Relaxed structures: Ti4N2AsSb

In Ti4N2AsSb, every Ti atom was replaced by V, Zr or Hf. Each began in the structure of Ti4N2AsSb, and the atoms and the lattice relaxed within its symmetry.

Ti4N2AsSb (P-6m2), relaxed in LDA (GPAW):
{"group": "P-6m2", "cell": {"a": 3.159, "c": 12.078}, "sites": [["As", "1b", 0, 0, 0.5], ["N", "2h", "1/3", "2/3", 0.2616], ["Sb", "1e", "2/3", "1/3", 0], ["Ti", "2g", 0, 0, 0.1777], ["Ti", "2i", "2/3", "1/3", 0.3484]]}

Ti4N2AsSb (P-6m2), relaxed in LAK (VASP):
{"group": "P-6m2", "cell": {"a": 3.253, "c": 12.271}, "sites": [["As", "1b", 0, 0, 0.5], ["N", "2h", "1/3", "2/3", 0.2624], ["Sb", "1e", "2/3", "1/3", 0], ["Ti", "2g", 0, 0, 0.1771], ["Ti", "2i", "2/3", "1/3", 0.35]]}

Ti4N2AsSb (P-6m2), relaxed in mBEEF (VASP):
{"group": "P-6m2", "cell": {"a": 3.192, "c": 12.182}, "sites": [["As", "1b", 0, 0, 0.5], ["N", "2h", "1/3", "2/3", 0.2619], ["Sb", "1e", "2/3", "1/3", 0], ["Ti", "2g", 0, 0, 0.1764], ["Ti", "2i", "2/3", "1/3", 0.3496]]}

Ti4N2AsSb (P-6m2), relaxed in HSE03 (our DFT code):
{"group": "P-6m2", "cell": {"a": 3.199, "c": 12.137}, "sites": [["As", "1b", 0, 0, 0.5], ["N", "2h", "1/3", "2/3", 0.2621], ["Sb", "1e", "2/3", "1/3", 0], ["Ti", "2g", 0, 0, 0.1785], ["Ti", "2i", "2/3", "1/3", 0.3486]]}

Ti4N2AsSb (P-6m2), relaxed in HSE06 (our DFT code):
{"group": "P-6m2", "cell": {"a": 3.198, "c": 12.107}, "sites": [["As", "1b", 0, 0, 0.5], ["N", "2h", "1/3", "2/3", 0.262], ["Sb", "1e", "2/3", "1/3", 0], ["Ti", "2g", 0, 0, 0.1782], ["Ti", "2i", "2/3", "1/3", 0.3484]]}

V4N2AsSb (P-6m2), relaxed in PBEsol (our DFT code):
{"group": "P-6m2", "cell": {"a": 3.085, "c": 11.786}, "sites": [["As", "1b", 0, 0, 0.5], ["N", "2h", "1/3", "2/3", 0.2608], ["Sb", "1e", "2/3", "1/3", 0], ["V", "2g", 0, 0, 0.1838], ["V", "2i", "2/3", "1/3", 0.3482]]}

V4N2AsSb (P-6m2), relaxed in LAK (VASP):
{"group": "P-6m2", "cell": {"a": 3.164, "c": 11.832}, "sites": [["As", "1b", 0, 0, 0.5], ["N", "2h", "1/3", "2/3", 0.2616], ["Sb", "1e", "2/3", "1/3", 0], ["V", "2g", 0, 0, 0.1861], ["V", "2i", "2/3", "1/3", 0.3498]]}

V4N2AsSb (P-6m2), relaxed in mBEEF (VASP):
{"group": "P-6m2", "cell": {"a": 3.099, "c": 11.774}, "sites": [["As", "1b", 0, 0, 0.5], ["N", "2h", "1/3", "2/3", 0.2604], ["Sb", "1e", "2/3", "1/3", 0], ["V", "2g", 0, 0, 0.1826], ["V", "2i", "2/3", "1/3", 0.3485]]}

V4N2AsSb (P-6m2), relaxed in HSE03 (our DFT code):
{"group": "P-6m2", "cell": {"a": 3.139, "c": 11.554}, "sites": [["As", "1b", 0, 0, 0.5], ["N", "2h", "1/3", "2/3", 0.2621], ["Sb", "1e", "2/3", "1/3", 0], ["V", "2g", 0, 0, 0.1901], ["V", "2i", "2/3", "1/3", 0.3466]]}

V4N2AsSb (P-6m2), relaxed in HSE06 (our DFT code):
{"group": "P-6m2", "cell": {"a": 3.141, "c": 11.524}, "sites": [["As", "1b", 0, 0, 0.5], ["N", "2h", "1/3", "2/3", 0.2623], ["Sb", "1e", "2/3", "1/3", 0], ["V", "2g", 0, 0, 0.191], ["V", "2i", "2/3", "1/3", 0.3468]]}

Zr4N2AsSb (P-6m2), relaxed in PBEsol (our DFT code):
{"group": "P-6m2", "cell": {"a": 3.414, "c": 12.83}, "sites": [["As", "1b", 0, 0, 0.5], ["N", "2h", "1/3", "2/3", 0.2613], ["Sb", "1e", "2/3", "1/3", 0], ["Zr", "2g", 0, 0, 0.1703], ["Zr", "2i", "2/3", "1/3", 0.3533]]}

Zr4N2AsSb (P-6m2), relaxed in LAK (VASP):
{"group": "P-6m2", "cell": {"a": 3.503, "c": 12.92}, "sites": [["As", "1b", 0, 0, 0.5], ["N", "2h", "1/3", "2/3", 0.2623], ["Sb", "1e", "2/3", "1/3", 0], ["Zr", "2g", 0, 0, 0.1697], ["Zr", "2i", "2/3", "1/3", 0.3542]]}

Zr4N2AsSb (P-6m2), relaxed in mBEEF (VASP):
{"group": "P-6m2", "cell": {"a": 3.439, "c": 12.781}, "sites": [["As", "1b", 0, 0, 0.5], ["N", "2h", "1/3", "2/3", 0.2615], ["Sb", "1e", "2/3", "1/3", 0], ["Zr", "2g", 0, 0, 0.1693], ["Zr", "2i", "2/3", "1/3", 0.3536]]}

Zr4N2AsSb (P-6m2), relaxed in HSE03 (our DFT code):
{"group": "P-6m2", "cell": {"a": 3.44, "c": 12.813}, "sites": [["As", "1b", 0, 0, 0.5], ["N", "2h", "1/3", "2/3", 0.2614], ["Sb", "1e", "2/3", "1/3", 0], ["Zr", "2g", 0, 0, 0.17], ["Zr", "2i", "2/3", "1/3", 0.3535]]}

Zr4N2AsSb (P-6m2), relaxed in HSE06 (our DFT code):
{"group": "P-6m2", "cell": {"a": 3.44, "c": 12.785}, "sites": [["As", "1b", 0, 0, 0.5], ["N", "2h", "1/3", "2/3", 0.2613], ["Sb", "1e", "2/3", "1/3", 0], ["Zr", "2g", 0, 0, 0.1697], ["Zr", "2i", "2/3", "1/3", 0.3534]]}

Hf4N2AsSb (P-6m2), relaxed in PBEsol (our DFT code):
{"group": "P-6m2", "cell": {"a": 3.381, "c": 12.657}, "sites": [["As", "1b", 0, 0, 0.5], ["Hf", "2g", 0, 0, 0.17], ["Hf", "2i", "2/3", "1/3", 0.3537], ["N", "2h", "1/3", "2/3", 0.2613], ["Sb", "1e", "2/3", "1/3", 0]]}

Hf4N2AsSb (P-6m2), relaxed in LDA (GPAW):
{"group": "P-6m2", "cell": {"a": 3.357, "c": 12.549}, "sites": [["As", "1b", 0, 0, 0.5], ["Hf", "2g", 0, 0, 0.1698], ["Hf", "2i", "2/3", "1/3", 0.3532], ["N", "2h", "1/3", "2/3", 0.261], ["Sb", "1e", "2/3", "1/3", 0]]}

Hf4N2AsSb (P-6m2), relaxed in LAK (VASP):
{"group": "P-6m2", "cell": {"a": 3.446, "c": 12.73}, "sites": [["As", "1b", 0, 0, 0.5], ["Hf", "2g", 0, 0, 0.1701], ["Hf", "2i", "2/3", "1/3", 0.3543], ["N", "2h", "1/3", "2/3", 0.2626], ["Sb", "1e", "2/3", "1/3", 0]]}

Hf4N2AsSb (P-6m2), relaxed in mBEEF (VASP):
{"group": "P-6m2", "cell": {"a": 3.379, "c": 12.574}, "sites": [["As", "1b", 0, 0, 0.5], ["Hf", "2g", 0, 0, 0.17], ["Hf", "2i", "2/3", "1/3", 0.3536], ["N", "2h", "1/3", "2/3", 0.2618], ["Sb", "1e", "2/3", "1/3", 0]]}

Hf4N2AsSb (P-6m2), relaxed in HSE03 (our DFT code):
{"group": "P-6m2", "cell": {"a": 3.415, "c": 12.664}, "sites": [["As", "1b", 0, 0, 0.5], ["Hf", "2g", 0, 0, 0.1694], ["Hf", "2i", "2/3", "1/3", 0.3539], ["N", "2h", "1/3", "2/3", 0.2613], ["Sb", "1e", "2/3", "1/3", 0]]}

Hf4N2AsSb (P-6m2), relaxed in HSE06 (our DFT code):
{"group": "P-6m2", "cell": {"a": 3.415, "c": 12.642}, "sites": [["As", "1b", 0, 0, 0.5], ["Hf", "2g", 0, 0, 0.1692], ["Hf", "2i", "2/3", "1/3", 0.3538], ["N", "2h", "1/3", "2/3", 0.2613], ["Sb", "1e", "2/3", "1/3", 0]]}

V4N2AsSb (P-6m2), held on the lattice of Ti4N2AsSb, relaxed in r2SCAN (our DFT code):
{"group": "P-6m2", "cell": {"a": 3.22, "c": 12.171}, "sites": [["As", "1b", 0, 0, 0.5], ["N", "2h", "1/3", "2/3", 0.2646], ["Sb", "1e", "2/3", "1/3", 0], ["V", "2g", 0, 0, 0.1955], ["V", "2i", "2/3", "1/3", 0.3472]]}

V4N2AsSb (P-6m2), held on the lattice of Ti4N2AsSb, relaxed in PBEsol (our DFT code):
{"group": "P-6m2", "cell": {"a": 3.179, "c": 12.186}, "sites": [["As", "1b", 0, 0, 0.5], ["N", "2h", "1/3", "2/3", 0.2636], ["Sb", "1e", "2/3", "1/3", 0], ["V", "2g", 0, 0, 0.1915], ["V", "2i", "2/3", "1/3", 0.3472]]}

V4N2AsSb (P-6m2), held on the lattice of Ti4N2AsSb, relaxed in LAK (VASP):
{"group": "P-6m2", "cell": {"a": 3.253, "c": 12.271}, "sites": [["As", "1b", 0, 0, 0.5], ["N", "2h", "1/3", "2/3", 0.2652], ["Sb", "1e", "2/3", "1/3", 0], ["V", "2g", 0, 0, 0.1964], ["V", "2i", "2/3", "1/3", 0.3486]]}

V4N2AsSb (P-6m2), held on the lattice of Ti4N2AsSb, relaxed in mBEEF (VASP):
{"group": "P-6m2", "cell": {"a": 3.191, "c": 12.183}, "sites": [["As", "1b", 0, 0, 0.5], ["N", "2h", "1/3", "2/3", 0.2625], ["Sb", "1e", "2/3", "1/3", 0], ["V", "2g", 0, 0, 0.1897], ["V", "2i", "2/3", "1/3", 0.3493]]}

V4N2AsSb (P-6m2), held on the lattice of Ti4N2AsSb, relaxed in HSE03 (our DFT code):
{"group": "P-6m2", "cell": {"a": 3.198, "c": 12.139}, "sites": [["As", "1b", 0, 0, 0.5], ["N", "2h", "1/3", "2/3", 0.266], ["Sb", "1e", "2/3", "1/3", 0], ["V", "2g", 0, 0, 0.2003], ["V", "2i", "2/3", "1/3", 0.3457]]}

V4N2AsSb (P-6m2), held on the lattice of Ti4N2AsSb, relaxed in HSE06 (our DFT code):
{"group": "P-6m2", "cell": {"a": 3.198, "c": 12.11}, "sites": [["As", "1b", 0, 0, 0.5], ["N", "2h", "1/3", "2/3", 0.266], ["Sb", "1e", "2/3", "1/3", 0], ["V", "2g", 0, 0, 0.2012], ["V", "2i", "2/3", "1/3", 0.3462]]}
